Relaxed structures: Sc5PtNi4

One point defect at a time was put into Sc5PtNi4: Pt-on-Sc antisite (site 2 of 3); Sc vacancy (site 3 of 3). The perfect cell has 40 atoms. Its lattice was held, and the atoms relaxed.

Sc5PtNi4 (P4/mmm), relaxed in PBEsol:
{"group": "P4/mmm", "cell": {"a": 3.158, "c": 15.711}, "sites": [["Ni", "2h", 0.5, 0.5, 0.0977], ["Ni", "2h", 0.5, 0.5, 0.2952], ["Pt", "1d", 0.5, 0.5, 0.5], ["Sc", "1a", 0, 0, 0], ["Sc", "2g", 0, 0, 0.1964], ["Sc", "2g", 0, 0, 0.3925]]}

A neutral Pt-on-Sc antisite (site 2 of 3) in Sc5PtNi4 (P4/mmm), 40-atom cell, relaxed in r2SCAN:
{"group": "I4mm", "cell": {"a": 6.381, "c": 31.512}, "sites": [["Ni", "8c", 0.2408, 0.2408, 0.6457], ["Ni", "8c", 0.2437, 0.2437, 0.953], ["Ni", "8c", 0.2444, 0.2444, 0.5508], ["Ni", "8c", 0.2488, 0.2488, 0.8525], ["Pt", "2a", 0, 0, 0.0987], ["Pt", "8c", 0.2441, 0.2441, 0.2483], ["Sc", "2a", 0, 0, 0.0086], ["Sc", "2a", 0, 0, 0.1868], ["Sc", "2a", 0, 0, 0.3033], ["Sc", "2a", 0, 0, 0.4025], ["Sc", "2a", 0, 0, 0.5002], ["Sc", "2a", 0, 0, 0.598], ["Sc", "2a", 0, 0, 0.6969], ["Sc", "2a", 0, 0, 0.8019], ["Sc", "2a", 0, 0, 0.9031], ["Sc", "4b", 0, 0.5, 0.0003], ["Sc", "4b", 0, 0.5, 0.0983], ["Sc", "4b", 0, 0.5, 0.1963], ["Sc", "4b", 0, 0.5, 0.3028], ["Sc", "4b", 0, 0.5, 0.4019]]}

A neutral Pt-on-Sc antisite (site 2 of 3) in Sc5PtNi4 (P4/mmm), 40-atom cell, relaxed in PBEsol:
{"group": "I4mm", "cell": {"a": 6.316, "c": 31.423}, "sites": [["Ni", "8c", 0.2407, 0.2407, 0.6459], ["Ni", "8c", 0.2435, 0.2435, 0.9529], ["Ni", "8c", 0.2438, 0.2438, 0.5505], ["Ni", "8c", 0.2488, 0.2488, 0.8525], ["Pt", "2a", 0, 0, 0.0986], ["Pt", "8c", 0.2439, 0.2439, 0.2484], ["Sc", "2a", 0, 0, 0.0084], ["Sc", "2a", 0, 0, 0.1868], ["Sc", "2a", 0, 0, 0.3037], ["Sc", "2a", 0, 0, 0.4026], ["Sc", "2a", 0, 0, 0.5], ["Sc", "2a", 0, 0, 0.5979], ["Sc", "2a", 0, 0, 0.697], ["Sc", "2a", 0, 0, 0.802], ["Sc", "2a", 0, 0, 0.903], ["Sc", "4b", 0, 0.5, 0.0004], ["Sc", "4b", 0, 0.5, 0.0982], ["Sc", "4b", 0, 0.5, 0.1961], ["Sc", "4b", 0, 0.5, 0.303], ["Sc", "4b", 0, 0.5, 0.402]]}

A neutral Sc vacancy (site 3 of 3) in Sc5PtNi4 (P4/mmm), 40-atom cell, relaxed in r2SCAN:
{"group": "I4mm", "cell": {"a": 6.381, "c": 31.512}, "sites": [["Ni", "8c", 0.2306, 0.2306, 0.6468], ["Ni", "8c", 0.2405, 0.2405, 0.0507], ["Ni", "8c", 0.2495, 0.2495, 0.4514], ["Ni", "8c", 0.2497, 0.2497, 0.3516], ["Pt", "8c", 0.2457, 0.2457, 0.2489], ["Sc", "2a", 0, 0, 0.002], ["Sc", "2a", 0, 0, 0.1094], ["Sc", "2a", 0, 0, 0.3011], ["Sc", "2a", 0, 0, 0.4012], ["Sc", "2a", 0, 0, 0.5006], ["Sc", "2a", 0, 0, 0.5971], ["Sc", "2a", 0, 0, 0.6982], ["Sc", "2a", 0, 0, 0.7997], ["Sc", "2a", 0, 0, 0.9009], ["Sc", "4b", 0, 0.5, 0.0003], ["Sc", "4b", 0, 0.5, 0.0982], ["Sc", "4b", 0, 0.5, 0.1963], ["Sc", "4b", 0, 0.5, 0.3018], ["Sc", "4b", 0, 0.5, 0.4012]]}

A neutral Sc vacancy (site 3 of 3) in Sc5PtNi4 (P4/mmm), 40-atom cell, relaxed in PBEsol:
{"group": "I4mm", "cell": {"a": 6.316, "c": 31.423}, "sites": [["Ni", "8c", 0.2304, 0.2304, 0.6468], ["Ni", "8c", 0.2393, 0.2393, 0.0508], ["Ni", "8c", 0.2486, 0.2486, 0.4514], ["Ni", "8c", 0.2487, 0.2487, 0.8516], ["Pt", "8c", 0.2436, 0.2436, 0.2486], ["Sc", "2a", 0, 0, 0.0017], ["Sc", "2a", 0, 0, 0.1096], ["Sc", "2a", 0, 0, 0.3021], ["Sc", "2a", 0, 0, 0.4015], ["Sc", "2a", 0, 0, 0.5008], ["Sc", "2a", 0, 0, 0.5969], ["Sc", "2a", 0, 0, 0.6984], ["Sc", "2a", 0, 0, 0.7994], ["Sc", "2a", 0, 0, 0.9009], ["Sc", "4b", 0, 0.5, 0.0004], ["Sc", "4b", 0, 0.5, 0.0981], ["Sc", "4b", 0, 0.5, 0.1961], ["Sc", "4b", 0, 0.5, 0.3018], ["Sc", "4b", 0, 0.5, 0.4013]]}
